Relaxed structures: Pd2Ge

The amount of Ag in Pd2Ge was varied, by putting it in place of one Pd atom (11-fold site) in cells of 27, 18 and 9 atoms. In each cell the atoms and the lattice relaxed.

Pd2Ge (P-62m), relaxed in WC (GPAW):
{"group": "P-62m", "cell": {"a": 6.682, "c": 3.458}, "sites": [["Ge", "1a", 0, 0, 0], ["Ge", "2d", "1/3", "2/3", 0.5], ["Pd", "3f", 0, 0.3923, 0], ["Pd", "3g", 0, 0.7316, 0.5]]}

Pd2Ge (P-62m), relaxed in MS-B86bl (VASP):
{"group": "P-62m", "cell": {"a": 6.647, "c": 3.49}, "sites": [["Ge", "1a", 0, 0, 0], ["Ge", "2d", "1/3", "2/3", 0.5], ["Pd", "3f", 0, 0.3939, 0], ["Pd", "3g", 0, 0.7337, 0.5]]}

Pd2Ge (P-62m), relaxed in HSE06 (our DFT code):
{"group": "P-62m", "cell": {"a": 6.677, "c": 3.477}, "sites": [["Ge", "1a", 0, 0, 0], ["Ge", "2d", "1/3", "2/3", 0.5], ["Pd", "3f", 0, 0.3937, 0], ["Pd", "3g", 0, 0.7333, 0.5]]}

Ag substituting for Pd (11-fold site) in Pd2Ge (P-62m), 5.56% Ag, relaxed in r2SCAN (our DFT code):
27
Lattice="-3.3324 5.7719 3.5205 -3.3817 -5.7952 3.5115 6.7097 0.0311 3.5115" pbc="T T T"
Pd -0.916 -1.542 1.749
Pd 1.794 0.023 1.749
Pd -0.93 1.61 1.78
Pd -2.101 -3.509 3.491
Pd 1.293 -2.239 3.465
Pd -2.67 0.097 3.525
Ge -0.032 0.056 3.493
Pd 4.09 0.065 3.491
Pd 1.252 2.361 3.525
Ag -2.005 3.473 3.59
Pd 2.434 -4.216 5.188
Ge -0.019 -3.862 5.215
Ge -3.306 -1.904 5.159
Ge 3.354 -1.914 5.215
Pd -0.874 -1.546 5.22
Pd 1.776 -0.016 5.22
Ge 3.302 1.911 5.159
Pd -4.946 -0.075 5.333
Pd -0.891 1.543 5.328
Pd 2.538 4.246 5.333
Ge -3.379 1.847 5.443
Ge 0.091 3.85 5.443
Ge 3.276 -5.675 7.046
Pd 1.312 -2.272 6.994
Pd -2.621 -0.135 7.046
Ge 0.03 -0.052 7.027
Pd 1.428 2.202 7.046

Ag substituting for Pd (11-fold site) in Pd2Ge (P-62m), 5.56% Ag, relaxed in PBEsol (our DFT code):
27
Lattice="-3.3469 5.7971 3.4187 -3.3836 -5.814 3.4115 6.7269 0.0233 3.4115" pbc="T T T"
Pd -0.934 -1.568 1.707
Pd 1.825 0.024 1.707
Pd -0.95 1.645 1.733
Pd -2.109 -3.541 3.397
Pd 1.293 -2.24 3.36
Pd -2.673 0.097 3.416
Ge -0.035 0.061 3.381
Pd 4.12 0.056 3.397
Pd 1.253 2.363 3.416
Ag -2.024 3.506 3.502
Pd 2.438 -4.223 5.034
Ge -3.316 -1.905 5.007
Ge 3.308 1.919 5.007
Ge -0.012 -3.871 5.069
Ge 3.358 -1.925 5.069
Pd -0.884 -1.56 5.056
Pd 1.793 -0.015 5.056
Pd -4.946 -0.076 5.19
Pd -0.9 1.558 5.177
Pd 2.539 4.245 5.19
Ge -3.387 1.853 5.287
Ge 0.089 3.86 5.287
Pd 1.31 -2.268 6.784
Pd -2.61 -0.144 6.848
Ge 0.032 -0.055 6.824
Pd 1.43 2.189 6.848
Ge 3.293 -5.703 6.859

Ag substituting for Pd (11-fold site) in Pd2Ge (P-62m), 5.56% Ag, relaxed in HSE06 (our DFT code):
27
Lattice="-3.3518 5.8056 3.4527 -3.3945 -5.8255 3.4447 6.7423 0.027 3.4447" pbc="T T T"
Pd -0.93 -1.555 1.723
Pd 1.812 0.028 1.723
Pd -0.943 1.633 1.745
Pd -2.111 -3.536 3.426
Pd 1.3 -2.252 3.395
Ge -0.036 0.063 3.42
Pd 4.118 0.06 3.426
Pd -2.686 0.097 3.454
Pd 1.259 2.375 3.454
Ag -2.02 3.499 3.534
Pd 2.447 -4.238 5.083
Ge -0.014 -3.881 5.114
Ge -3.32 -1.908 5.05
Ge 3.368 -1.928 5.114
Pd -0.882 -1.558 5.11
Pd 1.79 -0.015 5.11
Ge 3.312 1.921 5.05
Pd -4.967 -0.076 5.235
Pd -0.896 1.551 5.232
Pd 2.549 4.263 5.235
Ge -3.397 1.851 5.351
Ge 0.096 3.867 5.351
Ge 3.295 -5.706 6.919
Pd 1.317 -2.281 6.851
Pd -2.631 -0.142 6.914
Ge 0.034 -0.058 6.89
Pd 1.438 2.208 6.914

Ag substituting for Pd (11-fold site) in Pd2Ge (P-62m), 8.33% Ag, relaxed in r2SCAN (our DFT code):
{"group": "Amm2", "cell": {"a": 6.98, "b": 11.731, "c": 6.687}, "sites": [["Ag", "2a", 0, 0, 0.3965], ["Ge", "2a", 0, 0, 0.9819], ["Ge", "2b", 0.5, 0, 0.0039], ["Ge", "8f", 0.2593, 0.1725, 0.5037], ["Pd", "2b", 0.5, 0, 0.3896], ["Pd", "4c", 0.256, 0, 0.7251], ["Pd", "4d", 0, 0.1947, 0.7995], ["Pd", "4e", 0.5, 0.1955, 0.8069], ["Pd", "8f", 0.2452, 0.1312, 0.1376]]}

Ag substituting for Pd (11-fold site) in Pd2Ge (P-62m), 8.33% Ag, relaxed in PBEsol (our DFT code):
{"group": "Amm2", "cell": {"a": 6.628, "b": 11.845, "c": 6.797}, "sites": [["Ag", "2a", 0, 0, 0.3892], ["Ge", "2a", 0, 0, 0.9833], ["Ge", "2b", 0.5, 0, 0.0017], ["Ge", "8f", 0.2583, 0.1722, 0.5034], ["Pd", "2b", 0.5, 0, 0.384], ["Pd", "4c", 0.2549, 0, 0.7171], ["Pd", "4d", 0, 0.1924, 0.8048], ["Pd", "4e", 0.5, 0.1927, 0.8098], ["Pd", "8f", 0.2455, 0.1347, 0.1412]]}

Ag substituting for Pd (11-fold site) in Pd2Ge (P-62m), 8.33% Ag, relaxed in HSE06 (our DFT code):
{"group": "Amm2", "cell": {"a": 6.941, "b": 11.72, "c": 6.682}, "sites": [["Ag", "2a", 0, 0, 0.3967], ["Ge", "2a", 0, 0, 0.9821], ["Ge", "2b", 0.5, 0, 0.004], ["Ge", "8f", 0.2594, 0.1726, 0.5037], ["Pd", "2b", 0.5, 0, 0.3906], ["Pd", "4c", 0.2557, 0, 0.726], ["Pd", "4d", 0, 0.1951, 0.7998], ["Pd", "4e", 0.5, 0.1958, 0.806], ["Pd", "8f", 0.2458, 0.1311, 0.137]]}

Ag substituting for Pd (11-fold site) in Pd2Ge (P-62m), 16.7% Ag, relaxed in r2SCAN (our DFT code):
9
Lattice="0 0 3.3998 3.4064 -5.9001 0 3.464 5.9333 0" pbc="T T T"
Ge 3.349 -5.801 0
Ag 1.325 -2.296 0
Pd 4.217 0.02 0
Pd 1.339 2.291 0
Pd 2.421 -4.193 1.7
Ge 3.578 -1.926 1.7
Pd 1.833 -0.075 1.7
Ge 3.343 1.871 1.7
Pd 2.613 4.308 1.7

Ag substituting for Pd (11-fold site) in Pd2Ge (P-62m), 16.7% Ag, relaxed in PBEsol (our DFT code):
9
Lattice="0 0 3.287 3.4309 -5.9425 0 3.459 5.9587 0" pbc="T T T"
Ge 3.374 -5.845 0
Ag 1.322 -2.291 0
Pd 4.252 0.006 0
Pd 1.328 2.279 0
Pd 2.425 -4.201 1.643
Ge 3.584 -1.949 1.643
Pd 1.865 -0.079 1.643
Ge 3.355 1.881 1.643
Pd 2.595 4.305 1.643

Ag substituting for Pd (11-fold site) in Pd2Ge (P-62m), 16.7% Ag, relaxed in WC (GPAW):
9
Lattice="0 0 3.3153 3.4307 -5.9422 0 3.4631 5.9609 0" pbc="T T T"
Ge 3.373 -5.843 0
Ag 1.324 -2.294 0
Pd 4.25 0.007 0
Pd 1.332 2.283 0
Pd 2.426 -4.202 1.658
Ge 3.588 -1.947 1.658
Pd 1.861 -0.08 1.658
Ge 3.356 1.88 1.658
Pd 2.602 4.309 1.658

Ag substituting for Pd (11-fold site) in Pd2Ge (P-62m), 16.7% Ag, relaxed in MS-B86bl (VASP):
9
Lattice="0 0 3.4136 3.3758 -5.8471 0 3.4517 5.8909 0" pbc="T T T"
Ge 3.325 -5.759 0
Pd 4.712 -3.561 0
Ag 1.32 -2.287 0
Pd 4.18 0.029 0
Pd 2.411 -4.175 1.707
Ge 3.547 -1.902 1.707
Pd 1.811 -0.065 1.707
Ge 3.326 1.868 1.707
Pd 2.603 4.29 1.707

Ag substituting for Pd (11-fold site) in Pd2Ge (P-62m), 16.7% Ag, relaxed in HSE06 (our DFT code):
9
Lattice="0 0 3.3536 3.4205 -5.9246 0 3.467 5.9513 0" pbc="T T T"
Ge 3.363 -5.824 0
Ag 1.33 -2.304 0
Pd 4.23 0.016 0
Pd 1.339 2.296 0
Pd 2.432 -4.212 1.677
Ge 3.592 -1.936 1.677
Pd 1.839 -0.074 1.677
Ge 3.347 1.872 1.677
Pd 2.611 4.322 1.677
